Hexagonal Ag2InSn from first principles

The starting structure is that of Ag3Sn (P-6m2), with 1/3 of the Ag replaced by In in one ordered arrangement.

Method
PBE: plane-wave DFT (our DFT code), gave the structure
PET-MAD-S 1.6: machine-learned potential, relaxed for itself

Computing times, on virtual CPUs of a shared Intel Xeon (Granite Rapids) server
Method | k-points | One run
PBE (our DFT code) | 14×14×4 | 64 s on 1 CPU
r2SCAN (VASP) | 14×14×4 | not given
PET-MAD-S 1.6 | n/a | under 1 s on 1 CPU
One run is the wall time to compute the 4-atom cell from scratch, at fixed geometry with those k-points, plus any analysis of its bands, orbitals and charges, which differs between methods.

A machine-learned potential finds that this structure, once disturbed, distorts and gains at least 14 meV per atom. The density of states is a broadened average over interpolated bands, and can be 20% or more from the value at the Fermi level itself. The Fermi velocity is from interpolated bands, which at times puts it 10 to 20% too low. The k-mesh alone can make changes of about 3% in the density of states, so its trend here is hardly resolved.

Structure
The crystal is hexagonal (P-6m2). Its primitive cell in extended XYZ format, in Å:
4
Lattice="0 1.659 -2.8736 0 1.659 2.8736 9.2973 0 0" pbc="T T T"
Ag 2.382 1.659 -0.958
Ag 6.915 1.659 -0.958
In 4.649 0 0
Sn 0 0 0

Stability
At 0 K, PBE finds no imaginary vibration at the zone centre, though PET-MAD-S 1.6 finds a vibration that is very soft or unstable. In PBE it is unstable against its elements.

Properties
Property | PBE | PET-MAD-S 1.6
Formation energy (eV/atom) | 0.059 | 0.083
Volume per atom (Å³) | 22.16 | 21.33
Bulk modulus (GPa) | n/a | 61
Density of states at E_F (states/eV per atom) | 0.40 | n/a
Highest phonon at Γ (cm⁻¹) | 135 | 138
Mean Fermi velocity (10⁵ m/s) | 9.4 | n/a

It has no band gap in PBE. With 18×18×6 k-points in place of 14×14×4, PBE gives a mean Fermi velocity of 10.3 × 10⁵ m/s.